Relaxed structures from a DFT study of Br on C's site in SiC (F-43m)

They can include metastable forms and reference structures, such as a clean host or a free molecule. Learned potentials proposed many of the starting structures, and made any amorphous part.

A periodic cell (BrC35Si36, charge +3), relaxed in r2SCAN:
72
Lattice="0 -4.3567 8.7134 8.7134 0 4.3567 -4.3567 8.7134 0" pbc="T T T"
Br 1.088 1.092 1.088
C -1.118 3.301 1.086
Si -2.223 4.395 2.189
Si 0.035 6.493 2.18
Si 2.424 -0.244 2.424
Si -0.245 2.427 2.422
C 1.085 -1.114 3.299
C -1.114 1.094 3.299
C 3.298 1.094 3.293
C 1.091 3.298 3.292
C -1.091 5.445 3.276
C 3.263 5.435 3.26
C 1.091 7.616 3.266
Si 2.152 6.491 4.348
Si 0.003 0.01 4.383
Si 4.4 -0.001 4.392
Si 2.178 2.186 4.377
Si 6.513 2.181 4.36
Si -0.01 4.384 4.401
Si 4.351 4.35 4.353
Si -2.176 6.501 4.401
C 3.276 -1.087 5.447
C 1.084 1.108 5.439
C 3.268 3.269 5.444
C 5.428 5.454 5.441
C 3.238 7.601 5.449
C 5.457 1.099 5.459
C -1.096 3.272 5.458
C -3.277 5.434 5.458
C 1.096 5.438 5.453
Si 0 -2.179 6.513
Si 2.19 0.047 6.498
Si 6.524 0.014 6.536
Si -0.004 2.186 6.543
Si 4.357 2.192 6.536
Si -2.189 4.358 6.525
Si 2.185 4.351 6.542
Si 0.045 6.546 6.508
Si 4.351 6.517 6.535
C 1.087 -1.059 7.592
C 5.457 -1.082 7.62
C -1.09 1.09 7.626
C 3.275 1.095 7.618
C -3.271 3.236 7.599
C 1.087 3.268 7.623
C 5.441 3.274 7.631
C -1.065 5.445 7.595
C 3.266 5.449 7.625
Si 2.422 -1.931 8.466
Si 6.543 -2.172 8.708
Si 0.004 0.024 8.713
Si 4.398 0.037 8.698
Si -2.186 2.154 8.716
Si 2.18 2.18 8.702
Si 0.02 4.359 8.709
Si 4.346 4.358 8.714
Si 6.5 2.196 8.754
C 5.439 -3.261 9.785
C 3.301 -1.064 9.799
C 7.626 -1.087 9.803
C 1.103 1.078 9.793
C 5.453 1.083 9.808
C -1.063 3.237 9.798
C 3.262 3.262 9.797
Si 2.142 4.348 10.847
Si 4.383 -2.179 10.884
Si 2.18 0.012 10.88
Si 6.541 -0.004 10.898
Si 4.342 2.139 10.855
C 7.592 -3.264 11.951
C 5.447 -1.09 11.979
Si 4.109 4.115 12.825

A periodic cell (BrC35Si36, charge +1), relaxed in r2SCAN:
72
Lattice="0 -4.3567 8.7134 8.7134 0 4.3567 -4.3567 8.7134 0" pbc="T T T"
Br 1.1 1.075 1.098
C -1.126 3.304 1.071
Si -2.214 4.386 2.193
Si 0.026 6.504 2.19
Si 2.485 -0.306 2.488
Si -0.275 2.472 2.455
C 1.069 -1.123 3.308
C -1.115 1.089 3.302
C 3.308 1.109 3.301
C 1.109 3.303 3.297
C -1.092 5.44 3.274
C 3.266 5.436 3.263
C 1.094 7.617 3.265
Si 4.349 4.35 4.35
Si 2.158 6.505 4.342
Si -0.001 0.005 4.371
Si 4.391 -0.009 4.382
Si 2.187 2.195 4.366
Si 6.518 2.187 4.352
Si -0.012 4.375 4.388
Si -2.169 6.514 4.39
C 1.087 1.11 5.434
C 3.27 3.272 5.448
C 5.429 5.459 5.442
C 3.273 -1.087 5.453
C 5.46 1.098 5.461
C -1.093 3.269 5.459
C -3.274 5.433 5.458
C 1.094 5.441 5.453
C 3.234 7.595 5.462
Si -0.005 -2.173 6.52
Si 4.391 -2.16 6.519
Si 2.189 0.037 6.509
Si 6.534 0.008 6.544
Si -0.005 2.189 6.545
Si 4.356 2.194 6.539
Si 2.186 4.35 6.545
Si -2.182 4.353 6.533
Si 4.348 6.528 6.544
C 1.07 -1.054 7.584
C 5.46 -1.083 7.622
C -1.091 1.09 7.622
C 3.272 1.099 7.618
C -3.26 3.23 7.594
C 1.088 3.266 7.622
C 5.435 3.274 7.628
C -1.063 5.435 7.592
C 3.265 5.447 7.626
Si 2.444 -1.9 8.434
Si 6.542 -2.169 8.704
Si -0.004 0.016 8.706
Si 4.388 0.03 8.692
Si -2.181 2.166 8.709
Si 2.179 2.182 8.7
Si 6.507 2.203 8.743
Si 0.007 4.351 8.7
Si 4.344 4.355 8.71
C 5.434 -3.262 9.782
C 3.305 -1.059 9.805
C 7.623 -1.087 9.801
C 1.101 1.076 9.795
C 5.451 1.086 9.806
C -1.057 3.23 9.783
C 3.259 3.263 9.792
Si 4.375 -2.172 10.89
Si 2.186 0.005 10.888
Si 6.542 -0.006 10.899
Si 4.339 2.151 10.863
Si 2.146 4.345 10.856
C 7.584 -3.253 11.944
C 5.446 -1.088 11.979
Si 4.071 4.078 12.788

A periodic cell (BrC35Si36, charge +2, atomic moments summing to 0.3 μB), relaxed in r2SCAN:
72
Lattice="0 -4.3567 8.7134 8.7134 0 4.3567 -4.3567 8.7134 0" pbc="T T T"
Br 1.091 1.079 1.089
C -1.126 3.301 1.072
Si -2.222 4.388 2.186
Si 0.029 6.496 2.181
Si -0.266 2.448 2.436
Si 2.457 -0.283 2.459
C 1.071 -1.123 3.301
C -1.119 1.085 3.298
C 3.302 1.102 3.296
C 1.098 3.3 3.292
C -1.094 5.44 3.27
C 3.261 5.433 3.259
C 1.089 7.615 3.262
Si 4.347 4.348 4.347
Si 2.151 6.496 4.341
Si -0.002 0.005 4.373
Si 4.394 -0.007 4.384
Si 2.179 2.188 4.367
Si 6.512 2.182 4.351
Si -0.014 4.378 4.391
Si -2.176 6.504 4.392
C 3.271 -1.089 5.446
C 1.081 1.107 5.432
C 3.267 3.268 5.442
C 5.425 5.455 5.437
C 5.455 1.098 5.458
C -1.097 3.267 5.454
C -3.279 5.429 5.454
C 1.092 5.436 5.451
C 3.231 7.593 5.455
Si -0.006 -2.179 6.512
Si 2.185 0.04 6.498
Si 6.525 0.007 6.537
Si -0.007 2.185 6.54
Si 4.353 2.191 6.535
Si 2.183 4.347 6.54
Si -2.189 4.352 6.525
Si 0.036 6.547 6.51
Si 4.347 6.52 6.536
C 1.072 -1.058 7.582
C 5.454 -1.086 7.618
C -1.094 1.088 7.619
C 3.269 1.094 7.615
C -3.266 3.228 7.592
C 1.085 3.264 7.618
C 5.435 3.271 7.626
C -1.066 5.435 7.589
C 3.262 5.445 7.622
Si 2.435 -1.912 8.441
Si 6.539 -2.174 8.702
Si -0.004 0.017 8.705
Si 4.389 0.03 8.692
Si -2.185 2.157 8.709
Si 2.176 2.179 8.697
Si 6.5 2.196 8.744
Si 0.011 4.352 8.7
Si 4.341 4.354 8.707
C 5.432 -3.264 9.779
C 3.301 -1.063 9.802
C 7.62 -1.09 9.797
C 1.099 1.074 9.789
C 5.449 1.081 9.804
C -1.061 3.23 9.785
C 3.258 3.26 9.791
Si 2.141 4.345 10.847
Si 4.376 -2.178 10.884
Si 2.18 0.007 10.881
Si 6.538 -0.007 10.895
Si 4.337 2.143 10.856
C 7.583 -3.258 11.942
C 5.443 -1.09 11.975
Si 4.081 4.089 12.797

A periodic cell (BrC71Si72, charge +3), relaxed in r2SCAN:
144
Lattice="-8.7134 -6.535 6.535 -8.7134 -6.535 -6.535 8.7134 -6.535 6.535" pbc="T T T"
Si -6.277 -6.795 -4.097
C -7.627 -7.657 -3.235
C -5.414 -5.446 -3.235
Si -10.882 -8.708 -2.184
Si -6.525 -8.763 -2.129
Si -4.31 -6.551 -2.13
Si -8.709 -6.532 -2.146
C -9.804 -11.98 -1.087
C -11.972 -9.797 -1.096
C -7.63 -9.82 -1.073
C -3.263 -9.805 -1.087
C -9.799 -7.624 -1.088
C -5.442 -7.631 -1.081
C -3.254 -5.443 -1.075
Si -13.04 -13.067 0.005
Si -8.715 -13.062 0.009
Si -10.883 -10.889 -0.003
Si -6.533 -10.901 0.009
Si -2.207 -10.897 0.005
Si -8.714 -8.719 0.007
Si -4.355 -8.721 0.008
Si 0.004 -8.683 0.004
Si -6.535 -6.542 0.011
Si -2.169 -6.533 0.007
Si -4.365 -4.365 0.003
Si -2.224 -2.227 -0.014
C -11.973 -11.982 1.09
C -7.624 -11.982 1.089
C -3.273 -11.982 1.09
Br 1.09 -11.982 1.09
C -9.804 -9.805 1.089
C -5.443 -9.806 1.091
C -1.119 -9.772 1.089
C -7.623 -7.63 1.09
C -3.279 -7.611 1.085
C 1.09 -7.617 1.09
C -5.452 -5.446 1.09
C -1.082 -5.447 1.089
C -3.28 -3.283 1.093
C 1.089 -3.277 1.09
C -1.12 -1.122 1.091
Si -10.882 -13.075 2.182
Si -6.533 -13.062 2.17
Si -2.207 -13.067 2.175
Si -13.04 -10.897 2.174
Si -8.714 -10.901 2.17
Si -4.364 -10.889 2.183
Si -10.891 -8.721 2.172
Si -6.533 -8.718 2.173
Si -2.224 -8.667 2.194
Si 2.175 -8.683 2.175
Si -8.713 -6.543 2.169
Si -4.365 -6.529 2.175
Si 0.001 -6.526 2.185
Si -2.17 -4.361 2.171
Si 2.178 -4.368 2.185
Si 0.004 -2.211 2.175
Si -0.256 -10.634 2.438
C -11.971 -14.167 3.275
C -3.264 -14.158 3.266
C -7.63 -14.145 3.252
C -9.804 -11.983 3.266
C -5.443 -11.981 3.266
C -1.12 -11.983 3.3
C -11.984 -9.806 3.266
C -7.616 -9.82 3.252
C -3.275 -9.797 3.275
C 1.093 -9.771 3.3
C -9.805 -7.632 3.261
C -5.447 -7.624 3.268
C -1.092 -7.618 3.274
C 3.265 -7.625 3.267
C -3.254 -5.451 3.253
C 1.089 -5.447 3.273
C -1.087 -3.268 3.266
C 3.271 -3.276 3.274
Si -6.526 -15.201 4.309
Si -8.721 -8.764 4.309
Si -6.538 -6.533 4.325
Si -4.31 -4.343 4.31
Si -10.881 -15.256 4.363
Si -8.714 -13.065 4.353
Si -4.355 -13.064 4.351
Si -10.891 -10.9 4.351
Si -6.533 -10.899 4.353
Si -2.224 -10.878 4.405
Si 2.175 -10.896 4.389
Si -4.366 -8.708 4.364
Si -0.009 -8.666 4.406
Si 4.347 -8.721 4.351
Si -2.179 -6.529 4.363
Si 2.18 -6.53 4.361
Si -0.001 -4.363 4.361
Si 4.358 -4.365 4.364
C -7.627 -16.307 5.415
C -9.799 -14.161 5.448
C -5.442 -14.153 5.44
C -7.623 -11.982 5.441
C -9.805 -9.811 5.44
C -5.448 -9.804 5.448
C 3.265 -9.805 5.446
C -7.62 -7.657 5.415
C -3.271 -7.623 5.448
C 5.438 -7.632 5.439
C -5.414 -5.448 5.414
C 3.27 -5.448 5.448
C -3.28 -11.986 5.461
C 1.09 -11.982 5.455
C -1.091 -9.797 5.454
C 1.096 -7.609 5.463
Si -6.277 -17.169 6.277
Si -8.969 -6.795 6.277
Si -4.31 -15.202 6.521
Si -6.535 -13.062 6.529
Si -2.169 -13.064 6.539
Si -8.712 -10.903 6.529
Si -4.365 -10.896 6.543
Si 0 -10.887 6.545
Si -6.538 -8.747 6.539
Si -2.179 -8.708 6.543
Si 2.18 -8.71 6.541
Si 4.349 -6.54 6.532
C -5.414 -16.307 7.626
C -3.254 -14.146 7.629
C -5.452 -11.982 7.625
C -1.082 -11.982 7.625
C -3.254 -9.818 7.621
C 1.089 -9.798 7.625
C -5.414 -7.658 7.624
C -1.091 -7.624 7.625
C 3.27 -7.623 7.624
Si -4.365 -13.068 8.707
Si -2.17 -10.9 8.71
Si 2.178 -10.887 8.704
Si -4.31 -8.762 8.729
Si -0.002 -8.71 8.708
Si 4.358 -8.708 8.706
C -3.28 -11.978 9.789
C 1.09 -11.982 9.795
C -1.086 -9.806 9.803
C 3.271 -9.797 9.795
Si -2.224 -13.086 10.845
Si 0.004 -10.897 10.861
C -1.12 -11.981 11.95

A periodic cell (BrC71Si72, charge +1), relaxed in r2SCAN:
144
Lattice="-8.7134 -6.535 6.535 -8.7134 -6.535 -6.535 8.7134 -6.535 6.535" pbc="T T T"
Si -6.249 -6.824 -4.074
C -7.634 -7.659 -3.231
C -5.41 -5.439 -3.234
Si -10.877 -8.708 -2.184
Si -6.522 -8.751 -2.137
Si -4.321 -6.552 -2.138
C -9.804 -11.984 -1.083
C -5.439 -11.983 -1.081
C -11.966 -9.795 -1.095
C -7.628 -9.82 -1.076
C -3.268 -9.803 -1.088
C -9.798 -7.623 -1.085
C -5.443 -7.63 -1.072
C -3.257 -5.444 -1.076
Si -8.714 -13.067 0.009
Si -10.884 -10.888 -0.003
Si -6.533 -10.9 0.008
Si -2.197 -10.888 0
Si -8.715 -8.721 0.004
Si -4.356 -8.718 0.01
Si -0.002 -8.691 0
Si -6.536 -6.537 0.008
Si -2.171 -6.529 0.009
Si -4.364 -4.364 0.006
Si 0 -4.366 -0.001
Si -2.213 -2.217 -0.014
C -9.805 -14.158 1.092
C -5.442 -14.159 1.091
C -11.981 -11.981 1.089
C -7.624 -11.982 1.092
C -3.267 -11.979 1.091
Br 1.094 -11.986 1.093
C -9.805 -9.806 1.09
C -5.444 -9.806 1.091
C -1.124 -9.766 1.079
C -7.623 -7.631 1.088
C -3.278 -7.61 1.091
C 1.092 -7.623 1.089
C -5.453 -5.446 1.092
C -1.079 -5.449 1.093
C -3.275 -3.284 1.093
C 1.089 -3.268 1.091
C -1.124 -1.123 1.1
Si -8.714 -15.244 2.177
Si -10.887 -13.075 2.181
Si -6.532 -13.065 2.173
Si -2.198 -13.072 2.181
Si -13.05 -10.888 2.179
Si -8.716 -10.899 2.174
Si -4.364 -10.888 2.183
Si -10.893 -8.718 2.171
Si -6.534 -8.719 2.175
Si -2.215 -8.677 2.196
Si 2.183 -8.692 2.18
Si -8.71 -6.54 2.172
Si -4.366 -6.528 2.179
Si 0.004 -6.529 2.187
Si -2.167 -4.365 2.176
Si 2.178 -4.366 2.184
Si -0.003 -2.198 2.181
Si -0.278 -10.609 2.453
C -11.968 -14.166 3.276
C -3.266 -14.16 3.269
C -7.628 -14.144 3.258
C -9.808 -11.981 3.264
C -5.445 -11.98 3.266
C -1.122 -11.985 3.3
C -11.981 -9.803 3.268
C -7.621 -9.817 3.256
C -3.281 -9.797 3.277
C 1.099 -9.769 3.301
C -9.804 -7.632 3.252
C -5.448 -7.625 3.267
C -1.089 -7.616 3.274
C 3.269 -7.622 3.266
C -3.258 -5.449 3.259
C 1.093 -5.449 3.276
C -1.085 -3.272 3.267
C 3.27 -3.28 3.273
Si -6.522 -15.209 4.32
Si -8.727 -8.752 4.319
Si -6.533 -6.537 4.337
Si -4.318 -4.34 4.322
Si -10.879 -15.254 4.365
Si -8.717 -13.062 4.354
Si -4.356 -13.061 4.353
Si -0.001 -13.069 4.379
Si -10.891 -10.898 4.356
Si -6.533 -10.897 4.356
Si -2.212 -10.873 4.397
Si 2.181 -10.89 4.378
Si -4.368 -8.709 4.366
Si -0.01 -8.678 4.398
Si 4.347 -8.72 4.353
Si -2.176 -6.529 4.362
Si 2.185 -6.531 4.364
Si -0.002 -4.367 4.362
Si 4.356 -4.366 4.362
C -7.632 -16.303 5.412
C -9.801 -14.155 5.45
C -5.442 -14.146 5.443
C -7.626 -11.981 5.443
C 1.091 -11.98 5.446
C -9.803 -9.815 5.444
C 3.268 -9.806 5.45
C -7.617 -7.658 5.413
C -3.267 -7.624 5.447
C 5.438 -7.631 5.439
C -5.414 -5.451 5.414
C -3.275 -11.983 5.457
C -5.448 -9.805 5.451
C -1.09 -9.798 5.463
C 1.096 -7.612 5.461
Si -6.258 -17.147 6.263
Si -8.992 -6.815 6.262
Si -4.319 -15.21 6.519
Si -6.534 -13.06 6.531
Si -2.167 -13.061 6.538
Si -4.362 -10.897 6.541
Si 0.005 -10.888 6.543
Si -6.534 -8.733 6.536
Si -2.178 -8.71 6.544
Si 2.183 -8.711 6.541
Si -4.338 -6.538 6.534
Si 4.354 -6.543 6.536
C -5.41 -16.301 7.633
C -3.255 -14.143 7.624
C -5.452 -11.979 7.625
C -1.078 -11.981 7.625
C -3.256 -9.818 7.625
C 1.091 -9.798 7.628
C -5.41 -7.66 7.614
Si -4.364 -13.063 8.708
Si -2.168 -10.9 8.711
Si 2.179 -10.889 8.711
Si -4.321 -8.751 8.731
Si 4.359 -8.711 8.708
C -3.276 -11.979 9.792
C 1.089 -11.983 9.804
C -1.087 -9.804 9.801
C 3.272 -9.797 9.794
Si -2.212 -13.088 10.852
Si -0.001 -10.891 10.87
C -1.123 -11.975 11.948

A periodic cell (BrC71Si72, charge +2, atomic moments summing to 0.3 μB), relaxed in r2SCAN:
144
Lattice="-8.7134 -6.535 6.535 -8.7134 -6.535 -6.535 8.7134 -6.535 6.535" pbc="T T T"
Si -6.265 -6.808 -4.087
C -7.631 -7.658 -3.233
C -5.412 -5.442 -3.235
Si -10.88 -8.709 -2.184
Si -8.713 -6.534 -2.152
Si -6.525 -8.757 -2.134
Si -4.316 -6.55 -2.135
C -9.804 -11.984 -1.084
C -5.44 -11.984 -1.083
C -11.969 -9.796 -1.094
C -7.629 -9.82 -1.074
C -3.267 -9.803 -1.089
C -9.799 -7.624 -1.087
C -5.443 -7.63 -1.078
C -3.256 -5.442 -1.074
Si -8.713 -13.066 0.009
Si -10.884 -10.89 -0.003
Si -6.533 -10.902 0.008
Si -2.202 -10.891 0.001
Si -8.716 -8.721 0.005
Si -4.357 -8.719 0.008
Si 0 -8.688 0
Si -6.537 -6.538 0.007
Si -2.17 -6.53 0.009
Si -4.364 -4.364 0.007
Si -2.216 -2.222 -0.013
C -9.806 -14.158 1.091
C -5.441 -14.159 1.091
C -11.98 -11.981 1.087
C -7.624 -11.982 1.091
C -3.268 -11.979 1.092
Br 1.091 -11.983 1.09
C -9.806 -9.806 1.091
C -5.444 -9.806 1.09
C -1.122 -9.769 1.083
C -7.624 -7.63 1.087
C -3.28 -7.61 1.088
C 1.092 -7.623 1.088
C -1.079 -5.45 1.093
C -5.454 -5.447 1.091
C -3.275 -3.285 1.095
C 1.088 -3.27 1.09
C -1.122 -1.122 1.096
Si -10.887 -13.073 2.18
Si -6.532 -13.064 2.172
Si -2.202 -13.07 2.179
Si -13.046 -10.892 2.177
Si -8.716 -10.9 2.172
Si -4.365 -10.889 2.183
Si -10.893 -8.718 2.172
Si -6.534 -8.718 2.173
Si -2.22 -8.673 2.194
Si 2.18 -8.689 2.178
Si -8.711 -6.541 2.17
Si -4.366 -6.529 2.178
Si 0.004 -6.531 2.186
Si -2.167 -4.365 2.175
Si 2.176 -4.365 2.184
Si -0.001 -2.204 2.179
Si -0.267 -10.622 2.444
C -11.971 -14.166 3.274
C -3.265 -14.16 3.268
C -7.629 -14.144 3.255
C -9.808 -11.981 3.265
C -5.445 -11.98 3.267
C -1.121 -11.985 3.299
C -11.983 -9.803 3.268
C -7.62 -9.818 3.254
C -3.278 -9.798 3.275
C 1.096 -9.771 3.299
C -9.804 -7.631 3.256
C -5.449 -7.625 3.268
C -1.09 -7.619 3.274
C 3.268 -7.624 3.266
C -3.257 -5.452 3.257
C 1.092 -5.449 3.274
C -1.085 -3.272 3.268
C 3.269 -3.277 3.273
Si -6.524 -15.205 4.315
Si -8.725 -8.756 4.316
Si -6.536 -6.536 4.333
Si -4.314 -4.343 4.319
Si -10.882 -15.254 4.363
Si -8.716 -13.063 4.353
Si -4.356 -13.063 4.352
Si -10.892 -10.898 4.354
Si -6.534 -10.897 4.355
Si -2.217 -10.876 4.399
Si 2.179 -10.892 4.382
Si -4.367 -8.71 4.364
Si -0.009 -8.675 4.401
Si 4.348 -8.719 4.354
Si -2.177 -6.531 4.362
Si 2.183 -6.532 4.364
Si -0.001 -4.367 4.362
Si 4.356 -4.365 4.362
C -7.631 -16.305 5.413
C -9.802 -14.157 5.448
C -5.442 -14.15 5.442
C -7.625 -11.981 5.442
C 1.09 -11.98 5.447
C -9.803 -9.813 5.443
C -5.448 -9.805 5.449
C 3.268 -9.806 5.448
C -7.619 -7.657 5.415
C -3.269 -7.625 5.447
C 5.44 -7.631 5.441
C -5.415 -5.45 5.415
C -3.277 -11.985 5.458
C -1.091 -9.8 5.458
C 1.096 -7.613 5.462
Si -6.268 -17.157 6.27
Si -8.982 -6.805 6.269
Si -4.316 -15.207 6.521
Si -6.535 -13.061 6.53
Si -2.168 -13.063 6.538
Si -8.713 -10.902 6.534
Si -4.363 -10.897 6.54
Si 0.004 -10.888 6.544
Si -6.536 -8.739 6.537
Si -2.178 -8.71 6.542
Si 2.183 -8.712 6.542
Si -4.334 -6.536 6.535
Si 4.354 -6.541 6.535
C -5.412 -16.304 7.63
C -3.256 -14.144 7.626
C -5.453 -11.979 7.624
C -1.08 -11.981 7.624
C -3.255 -9.818 7.622
C 1.091 -9.799 7.628
C -5.412 -7.658 7.618
Si -4.365 -13.065 8.707
Si -2.169 -10.899 8.71
Si 2.178 -10.889 8.71
Si -4.316 -8.756 8.729
Si -0.001 -8.709 8.71
Si 4.358 -8.712 8.708
C -3.278 -11.977 9.789
C 1.088 -11.984 9.802
C -1.087 -9.804 9.801
C 3.272 -9.799 9.797
Si -2.217 -13.086 10.848
Si 0 -10.893 10.866
C -1.122 -11.977 11.949

A periodic cell (BrC35Si36, charge +3), relaxed in HSE06:
72
Lattice="0 -4.3567 8.7134 8.7134 0 4.3567 -4.3567 8.7134 0" pbc="T T T"
Br 1.09 1.09 1.09
C -1.119 3.302 1.085
Si -2.224 4.396 2.189
Si 0.036 6.493 2.182
Si 2.433 -0.252 2.433
Si -0.253 2.435 2.429
C 1.085 -1.115 3.3
C -1.115 1.093 3.301
C 3.3 1.095 3.295
C 1.092 3.299 3.294
C -1.091 5.445 3.276
C 3.264 5.436 3.261
C 1.091 7.617 3.266
Si 2.15 6.492 4.347
Si 0.004 0.009 4.383
Si 4.401 -0.001 4.393
Si 2.178 2.185 4.377
Si 6.513 2.181 4.36
Si 4.351 4.35 4.352
Si -0.01 4.386 4.401
Si -2.174 6.501 4.401
C 3.275 -1.086 5.447
C 1.083 1.109 5.439
C 3.268 3.269 5.444
C 5.428 5.454 5.44
C 3.237 7.599 5.45
C 5.457 1.1 5.46
C -1.096 3.272 5.457
C -3.278 5.433 5.456
C 1.096 5.438 5.455
Si 0 -2.18 6.513
Si 2.189 0.048 6.498
Si 6.524 0.013 6.536
Si -0.004 2.186 6.544
Si 4.356 2.192 6.537
Si -2.189 4.358 6.523
Si 2.186 4.35 6.543
Si 0.044 6.547 6.507
Si 4.352 6.517 6.535
C 1.085 -1.058 7.591
C 5.457 -1.082 7.621
C -1.09 1.09 7.626
C 3.274 1.095 7.618
C -3.269 3.235 7.598
C 1.087 3.268 7.623
C 5.441 3.274 7.63
C -1.064 5.444 7.594
C 3.267 5.449 7.625
Si 2.429 -1.924 8.459
Si 6.544 -2.172 8.707
Si 0.004 0.024 8.713
Si 4.397 0.038 8.698
Si -2.185 2.154 8.717
Si 2.18 2.181 8.701
Si 0.02 4.359 8.708
Si 4.345 4.357 8.712
Si 6.499 2.196 8.754
C 5.439 -3.26 9.784
C 3.301 -1.063 9.8
C 7.626 -1.087 9.803
C 1.103 1.079 9.792
C 5.454 1.081 9.809
C -1.061 3.236 9.798
C 3.261 3.262 9.797
Si 2.141 4.348 10.846
Si 4.384 -2.18 10.884
Si 2.179 0.014 10.881
Si 6.542 -0.005 10.899
Si 4.341 2.139 10.855
C 7.591 -3.263 11.95
C 5.446 -1.09 11.98
Si 4.102 4.108 12.817

A periodic cell (BrC35Si36, charge +2, net moment 1 μB), relaxed in HSE06:
72
Lattice="0 -4.3567 8.7134 8.7134 0 4.3567 -4.3567 8.7134 0" pbc="T T T"
Br 1.09 1.081 1.089
C -1.125 3.3 1.077
Si -2.222 4.389 2.186
Si 0.028 6.496 2.182
Si -0.26 2.444 2.43
Si 2.454 -0.28 2.455
C 1.076 -1.122 3.3
C -1.118 1.092 3.297
C 3.301 1.098 3.294
C 1.095 3.298 3.291
C -1.094 5.439 3.271
C 3.261 5.432 3.257
C 1.091 7.614 3.262
Si 4.347 4.347 4.347
Si 2.151 6.494 4.342
Si -0.003 0.005 4.372
Si 4.393 -0.008 4.383
Si 2.18 2.188 4.367
Si 6.513 2.182 4.353
Si -0.014 4.377 4.392
Si -2.175 6.504 4.392
C 3.271 -1.09 5.447
C 1.082 1.106 5.431
C 3.266 3.268 5.443
C 1.091 5.437 5.45
C 5.425 5.455 5.437
C 5.456 1.096 5.455
C -1.098 3.269 5.455
C -3.278 5.431 5.456
C 3.232 7.595 5.45
Si -0.006 -2.179 6.513
Si 2.186 0.041 6.498
Si 6.527 0.009 6.537
Si -0.008 2.184 6.54
Si 4.355 2.19 6.534
Si 2.182 4.348 6.54
Si -2.19 4.351 6.526
Si 0.037 6.547 6.509
Si 4.346 6.521 6.536
C 1.077 -1.059 7.584
C 5.455 -1.084 7.616
C -1.094 1.087 7.621
C 3.27 1.095 7.614
C -3.273 3.23 7.593
C 1.084 3.264 7.619
C 5.436 3.272 7.626
C -1.068 5.439 7.589
C 3.263 5.445 7.622
Si 2.429 -1.919 8.446
Si 6.539 -2.173 8.702
Si -0.003 0.017 8.705
Si 4.39 0.032 8.691
Si -2.187 2.159 8.709
Si 2.176 2.178 8.697
Si 6.499 2.197 8.746
Si 0.009 4.353 8.7
Si 4.342 4.353 8.709
C 5.432 -3.263 9.78
C 3.299 -1.064 9.794
C 7.622 -1.09 9.797
C 1.099 1.074 9.791
C 5.449 1.081 9.804
C -1.062 3.23 9.788
C 3.257 3.259 9.791
Si 2.14 4.345 10.846
Si 4.374 -2.177 10.883
Si 2.18 0.005 10.88
Si 6.539 -0.008 10.895
Si 4.336 2.141 10.854
C 7.584 -3.263 11.944
C 5.443 -1.092 11.976
Si 4.087 4.096 12.804

A periodic cell (BrC35Si36, charge +1), relaxed in HSE06:
72
Lattice="0 -4.3567 8.7134 8.7134 0 4.3567 -4.3567 8.7134 0" pbc="T T T"
Br 1.093 1.081 1.096
C -1.125 3.304 1.076
Si -2.215 4.387 2.192
Si 0.026 6.505 2.19
Si -0.267 2.463 2.447
Si 2.486 -0.307 2.489
C 1.072 -1.122 3.307
C -1.116 1.094 3.302
C 3.309 1.106 3.3
C 1.104 3.303 3.297
C -1.091 5.439 3.273
C 3.264 5.433 3.261
C 1.098 7.615 3.266
Si 4.349 4.349 4.349
Si 2.159 6.503 4.343
Si -0.001 0.006 4.369
Si 4.391 -0.011 4.38
Si 2.188 2.196 4.363
Si 6.519 2.187 4.353
Si -0.013 4.374 4.39
Si -2.168 6.513 4.389
C 1.086 1.111 5.432
C 3.27 3.271 5.448
C 5.428 5.46 5.441
C 3.274 -1.088 5.454
C 5.459 1.098 5.46
C -1.095 3.271 5.462
C -3.272 5.433 5.461
C 1.093 5.441 5.452
C 3.234 7.597 5.459
Si -0.005 -2.173 6.52
Si 4.393 -2.161 6.519
Si 2.19 0.039 6.505
Si 6.534 0.01 6.544
Si -0.005 2.189 6.545
Si 4.357 2.195 6.54
Si -2.185 4.35 6.539
Si 2.185 4.351 6.544
Si 4.348 6.53 6.543
C 1.075 -1.054 7.584
C 5.461 -1.081 7.621
C -1.091 1.091 7.624
C 3.272 1.1 7.617
C -3.269 3.229 7.596
C 1.088 3.267 7.622
C 5.436 3.275 7.629
C -1.063 5.438 7.592
C 3.265 5.447 7.626
Si 2.439 -1.906 8.438
Si 6.542 -2.169 8.704
Si -0.003 0.015 8.706
Si 4.389 0.03 8.691
Si -2.182 2.168 8.71
Si 2.178 2.183 8.699
Si 6.506 2.204 8.746
Si 0.007 4.351 8.7
Si 4.345 4.356 8.711
C 5.433 -3.262 9.783
C 3.305 -1.061 9.798
C 7.623 -1.086 9.8
C 1.102 1.074 9.796
C 5.45 1.085 9.806
C -1.056 3.23 9.786
C 3.26 3.262 9.791
Si 4.374 -2.171 10.89
Si 2.186 0.001 10.887
Si 6.542 -0.005 10.9
Si 4.337 2.148 10.862
Si 2.147 4.345 10.855
C 7.585 -3.256 11.945
C 5.447 -1.088 11.979
Si 4.075 4.085 12.795
